Hexagonal Zr6AlGaP from first principles

This crystal was built from Zr6Al2P (P-62m) by replacing 50% of the Al by Ga in an ordered pattern.

Structure relaxed by r2SCAN in our DFT code. Relaxed separately: the hybrid HSE06 (our DFT code), PBEsol (our DFT code) and the machine-learned potential PET-OMat-S.

Computing times, on virtual CPUs of a shared AMD EPYC server
Method | k-points | One run
r2SCAN (our DFT code) | 5×5×9 | 50 s on 1 CPU
PBEsol (our DFT code) | 5×5×9 | 24 s on 1 CPU
LAK (VASP) | 5×5×9 | not given
HSE06 (our DFT code) | 5×5×9 | 82 s on 6 CPUs
HISS (our DFT code) | 5×5×9 | 61 s on 6 CPUs
PET-OMat-S | n/a | under 1 s on 1 CPU
One run is the wall time to compute the 9-atom cell from scratch, at fixed geometry with those k-points, plus any analysis of its bands, orbitals and charges, which differs between methods.

The formation energy's elemental references include orthorhombic P. HSE06 tends to make a metal's bands too wide and its moments too large, so a GGA is often nearer to measurement. The density of states is a broadened average over interpolated bands, and can be 20% or more from the value at the Fermi level itself.

The crystal is hexagonal (P-6). Its primitive cell in extended XYZ format, in Å:
9
Lattice="7.5168 0 0 -3.7584 6.5098 0 0 0 3.7227" pbc="T T T"
Ga 3.758 2.17 0
Al 0 4.34 0
P 0 0 1.861
Zr 4.7 4.845 0
Zr 5.604 0.017 0
Zr 0.971 1.648 0
Zr 6.01 2.566 1.861
Zr 2.976 0.022 1.861
Zr 2.29 3.922 1.861

At 0 K, PBEsol finds no imaginary vibration at the zone centre.

Property | r2SCAN | HSE06 | PBEsol | PET-OMat-S
Formation energy (eV/atom) | −0.736 | −0.756 | −0.700 | −0.657
Volume per atom (Å³) | 20.24 | 20.09 | 19.64 | 20.19
Bulk modulus (GPa) | 122 | 125 | 123 | 112
Density of states within 0.4 eV of E_F (states/eV per atom) | 0.87 | 0.65 | 0.97 | n/a
Shear modulus (GPa) | 68 | 71 | 62 | 55
Debye temperature from elasticity (K) | 405 | 412 | 383 | 365

It has no band gap in r2SCAN, and the states at the Fermi level are mainly Zr d. It has none in HSE06 or HISS either.